Relaxed structures: ZrO2

Films of ZrO2 with (001) faces were cut to different thicknesses. Each has the bulk's composition, and bare surfaces. The in-plane lattice was held at the bulk's, and all atoms relaxed.

The (001) surface of ZrO2 (P21/c), 5.2 Å film, relaxed in PBEsol (VASP):
12
Lattice="5.1309 0 0 0 5.2152 0 0 0 18.0139" pbc="T T F"
O 0.536 1.676 6.772
O 3.102 4.283 6.772
Zr 1.78 0.402 7.622
Zr 4.345 3.01 7.622
O 3.254 1.513 8.424
O 0.689 4.121 8.424
O 1.075 1.094 9.589
O 3.641 3.702 9.589
Zr 2.55 2.206 10.392
Zr 5.115 4.813 10.392
O 3.794 0.932 11.242
O 1.228 3.54 11.242

The (001) surface of ZrO2 (P21/c), 7.8 Å film, relaxed in PBEsol (VASP):
18
Lattice="5.1309 0 0 0 5.2152 0 0 0 20.6256" pbc="T T F"
O 0.525 1.582 6.713
O 3.09 4.189 6.713
Zr 1.762 0.313 7.578
Zr 4.328 2.921 7.579
O 3.23 1.431 8.414
O 0.665 4.038 8.414
O 0.942 1.13 9.455
O 3.509 3.737 9.455
Zr 2.385 2.239 10.313
Zr 4.951 4.847 10.313
O 3.828 1.129 11.171
O 1.263 3.737 11.171
O 1.54 1.431 12.211
O 4.106 4.038 12.212
Zr 3.009 0.313 13.047
Zr 0.444 2.921 13.047
O 4.246 1.582 13.912
O 1.681 4.189 13.913

The (001) surface of ZrO2 (P21/c), 10.4 Å film, relaxed in PBEsol (VASP):
24
Lattice="5.1309 0 0 0 5.2152 0 0 0 23.2373" pbc="T T F"
O 3.219 4.115 6.634
O 0.852 1.562 6.895
Zr 4.458 2.851 7.535
Zr 2.048 0.201 7.729
O 0.607 4.127 8.308
O 3.611 1.31 8.64
O 3.35 3.842 9.236
O 1.264 1.009 9.621
Zr 4.82 4.981 10.133
Zr 2.517 2.359 10.445
O 0.955 3.633 10.95
O 4.062 1.278 11.376
O 3.716 3.937 11.862
O 1.692 1.583 12.288
Zr 0.13 2.856 12.792
Zr 2.958 0.234 13.104
O 1.383 4.206 13.616
O 4.428 1.373 14.001
O 4.166 3.905 14.597
O 2.039 1.088 14.929
Zr 0.599 5.014 15.508
Zr 3.319 2.364 15.702
O 1.794 3.654 16.342
O 4.559 1.1 16.603
